Relaxed structures: GdNbO4

In GdNbO4, one Nb atom in 4 was replaced by Cu or Pt. All runs used one cell of 24 atoms, in which the atoms and the lattice relaxed.

Cu substituting for Nb in GdNbO4 (C2/c), 1 in 4, spin-polarized, relaxed in PBEsol:
24
Lattice="0.2709 -5.4935 3.8336 0.1235 5.5145 3.8713 -6.939 0.093 -0.0566" pbc="T T T"
O -2.173 -0.492 0.807
Cu -4.527 1.074 0.878
O -6.005 -0.136 1.021
O -4.587 -2.217 2.459
O -1.141 3.226 2.472
O -4.164 0.42 2.692
Nb -5.9 -0.968 2.839
Gd -5.947 4.151 2.839
Gd -2.489 -1.392 2.874
O -0.753 0.367 3.033
O -0.375 -2.244 3.261
O -3.872 3.267 3.253
O -6.23 2.45 4.423
O -2.853 -3.324 4.461
O -5.708 -0.253 4.612
Gd -0.625 -4.032 4.793
Nb -0.668 1.156 4.806
Gd -4.121 1.52 4.768
O -2.434 -0.301 4.937
O -5.474 -3.048 5.136
O -2.035 2.335 5.177
O -0.403 0.403 6.546
Nb -2.212 -1.042 6.766
O -3.904 0.414 6.853

Cu substituting for Nb in GdNbO4 (C2/c), 1 in 4, spin-polarized, relaxed in r2SCAN:
24
Lattice="0.2598 -5.5527 3.8826 0.1238 5.5431 3.8762 -7.0227 0.0856 -0.0434" pbc="T T T"
O -2.199 -0.49 0.796
Cu -4.568 0.95 0.941
O -6.052 -0.181 1.067
O -1.208 3.248 2.45
O -4.619 -2.207 2.506
O -4.237 0.464 2.722
Gd -6.041 4.153 2.845
Gd -2.499 -1.362 2.868
Nb -5.967 -1.02 2.909
O -0.765 0.372 3.069
O -0.378 -2.262 3.289
O -3.92 3.311 3.262
O -2.912 -3.468 4.482
O -6.33 2.439 4.473
O -5.771 -0.297 4.661
Gd -0.576 -4.104 4.843
Nb -0.689 1.164 4.845
Gd -4.189 1.524 4.817
O -2.492 -0.332 4.977
O -5.557 -3.102 5.181
O -2.068 2.326 5.218
O -0.42 0.388 6.574
Nb -2.276 -1.072 6.803
O -4.002 0.433 6.913

Pt substituting for Nb in GdNbO4 (C2/c), 1 in 4, spin-polarized, relaxed in PBEsol:
24
Lattice="0.2066 -5.4714 3.9107 0.2066 5.4714 3.9107 -6.9466 0 -0.0741" pbc="T T T"
O -2.594 -0.342 0.792
Pt -4.29 0.913 0.931
O -5.986 -0.342 1.071
O -4.558 -2.251 2.505
O -1.072 3.18 2.539
O -4.146 0.412 2.821
Gd -5.892 4.009 2.823
Nb -5.928 -1.085 2.915
Gd -2.482 -1.462 2.951
O -0.755 0.331 3.078
O -0.354 -2.292 3.308
O -3.816 3.22 3.269
O -2.731 -3.209 4.529
O -6.206 2.311 4.465
O -5.757 -0.341 4.688
Gd -4.083 1.487 4.842
Gd -0.61 -4.049 4.879
Nb -0.61 1.092 4.879
O -2.41 -0.341 4.996
O -5.435 -3.209 5.155
O -1.96 2.311 5.219
O -0.465 0.331 6.68
Nb -2.238 -1.085 6.769
O -4.02 0.412 6.863

Pt substituting for Nb in GdNbO4 (C2/c), 1 in 4, spin-polarized, relaxed in r2SCAN:
24
Lattice="0.2108 -5.5125 3.9202 0.2108 5.5125 3.9202 -7.0027 0 -0.0787" pbc="T T T"
O -2.607 -0.344 0.782
Pt -4.324 0.928 0.931
O -6.041 -0.344 1.08
O -4.595 -2.259 2.508
O -1.081 3.214 2.552
O -4.16 0.416 2.814
Gd -5.937 4.045 2.826
Nb -5.974 -1.106 2.913
Gd -2.5 -1.468 2.955
O -0.769 0.343 3.098
O -0.354 -2.299 3.309
O -3.842 3.254 3.274
O -2.754 -3.242 4.539
O -6.253 2.318 4.476
O -5.791 -0.355 4.68
Gd -0.612 -4.081 4.89
Nb -0.612 1.113 4.89
Gd -4.113 1.493 4.851
O -2.436 -0.355 5.022
O -5.472 -3.242 5.163
O -1.973 2.318 5.226
O -0.455 0.343 6.683
Nb -2.253 -1.106 6.789
O -4.067 0.416 6.888
